Relaxed structures: HfMoSi

In HfMoSi, a fraction x of the Hf atoms was replaced by V. Every composition used one cell of 9 atoms with 3 of these sites, and the atoms and the lattice relaxed.

HfMoSi (P-62m), relaxed in BEEF-vdW (VASP):
{"group": "P-62m", "cell": {"a": 7.052, "c": 3.468}, "sites": [["Hf", "3f", 0, 0.6027, 0], ["Mo", "3g", 0, 0.2584, 0.5], ["Si", "1a", 0, 0, 0], ["Si", "2d", "1/3", "2/3", 0.5]]}

Hf2VMo3Si3 (Amm2), relaxed in PBEsol (VASP):
{"group": "Amm2", "cell": {"a": 3.326, "b": 11.929, "c": 6.973}, "sites": [["Hf", "4d", 0, 0.1994, 0.7984], ["Mo", "2b", 0.5, 0, 0.7371], ["Mo", "4e", 0.5, 0.1276, 0.1346], ["Si", "2a", 0, 0, 0.0034], ["Si", "4e", 0.5, 0.1598, 0.4962], ["V", "2a", 0, 0, 0.401]]}

Hf2VMo3Si3 (Amm2), relaxed in BEEF-vdW (VASP):
{"group": "Amm2", "cell": {"a": 3.361, "b": 12.047, "c": 7.026}, "sites": [["Hf", "4d", 0, 0.1995, 0.7987], ["Mo", "2b", 0.5, 0, 0.7364], ["Mo", "4e", 0.5, 0.1271, 0.1345], ["Si", "2a", 0, 0, 0.0028], ["Si", "4e", 0.5, 0.16, 0.4963], ["V", "2a", 0, 0, 0.4016]]}

HfV2Mo3Si3 (Amm2), relaxed in PBEsol (VASP):
{"group": "Amm2", "cell": {"a": 3.219, "b": 11.959, "c": 6.825}, "sites": [["Hf", "2a", 0, 0, 0.4003], ["Mo", "2b", 0.5, 0, 0.7406], ["Mo", "4e", 0.5, 0.1344, 0.1275], ["Si", "2a", 0, 0, 0.9978], ["Si", "4e", 0.5, 0.1717, 0.5026], ["V", "4d", 0, 0.2007, 0.8005]]}

HfV2Mo3Si3 (Amm2), relaxed in BEEF-vdW (VASP):
{"group": "Amm2", "cell": {"a": 3.255, "b": 12.051, "c": 6.885}, "sites": [["Hf", "2a", 0, 0, 0.4005], ["Mo", "2b", 0.5, 0, 0.7416], ["Mo", "4e", 0.5, 0.1344, 0.1272], ["Si", "2a", 0, 0, 0.998], ["Si", "4e", 0.5, 0.1716, 0.5025], ["V", "4d", 0, 0.2009, 0.8002]]}

VMoSi (P-62m), relaxed in PBEsol (VASP):
{"group": "P-62m", "cell": {"a": 6.788, "c": 3.114}, "sites": [["Mo", "3g", 0, 0.2679, 0.5], ["Si", "1a", 0, 0, 0], ["Si", "2d", "1/3", "2/3", 0.5], ["V", "3f", 0, 0.6011, 0]]}

VMoSi (P-62m), relaxed in BEEF-vdW (VASP):
{"group": "P-62m", "cell": {"a": 6.837, "c": 3.153}, "sites": [["Mo", "3g", 0, 0.2674, 0.5], ["Si", "1a", 0, 0, 0], ["Si", "2d", "1/3", "2/3", 0.5], ["V", "3f", 0, 0.6004, 0]]}
